Relaxed structures: Rb4AsF

In Rb4AsF, every Rb atom was replaced by K, Cs or Tl. Each began in the structure of Rb4AsF, and the atoms and the lattice relaxed within its symmetry.

K4AsF (R-3m), held on the lattice of Rb4AsF, relaxed in PBEsol (VASP):
{"group": "R-3m", "cell": {"a": 6.047, "c": 19.636}, "sites": [["As", "3a", 0, 0, 0], ["F", "3b", 0, 0, 0.5], ["K", "6c", 0, 0, 0.1646], ["K", "6c", 0, 0, 0.3735]]}
